Relaxed structures: TaNb3N4

The Ta and Nb atoms of TaNb3N4 were arranged in different patterns on the sites that they share. All patterns used one cell of 16 atoms with 8 of these sites, and the atoms and the lattice relaxed.

TaNb3N4 (Fmm2), relaxed in r2SCAN (VASP):
{"group": "Fmm2", "cell": {"a": 5.76, "b": 5.9, "c": 10.217}, "sites": [["N", "8b", 0.25, 0.25, 0.1656], ["N", "8d", 0.2488, 0, 0.4178], ["Nb", "4a", 0, 0, 0.0829], ["Nb", "8c", 0, 0.2494, 0.8336], ["Ta", "4a", 0, 0, 0.5833]]}

TaNb3N4 (P-6m2), relaxed in r2SCAN (VASP):
{"group": "P-6m2", "cell": {"a": 5.9, "c": 2.88}, "sites": [["N", "1c", "1/3", "2/3", 0], ["N", "3j", 0.3375, 0.1688, 0], ["Nb", "3k", 0.1672, 0.3343, 0.5], ["Ta", "1f", "2/3", "1/3", 0.5]]}
